Relaxed structures: V2CO

Hydrostatic pressure was applied to V2CO. The atoms and the lattice relaxed at each pressure.

V2CO (R-3m), at 1.5 GPa, relaxed in PBEsol (VASP):
{"group": "R-3m", "cell": {"a": 2.92, "c": 14.556}, "sites": [["C", "3b", 0, 0, 0.5], ["O", "3a", 0, 0, 0], ["V", "6c", 0, 0, 0.2376]]}

V2CO (R-3m), at 3 GPa, relaxed in PBEsol (VASP):
{"group": "R-3m", "cell": {"a": 2.915, "c": 14.528}, "sites": [["C", "3b", 0, 0, 0.5], ["O", "3a", 0, 0, 0], ["V", "6c", 0, 0, 0.2377]]}

V2CO (R-3m), at 6 GPa, relaxed in PBEsol (VASP):
{"group": "R-3m", "cell": {"a": 2.905, "c": 14.477}, "sites": [["C", "3b", 0, 0, 0.5], ["O", "3a", 0, 0, 0], ["V", "6c", 0, 0, 0.2379]]}
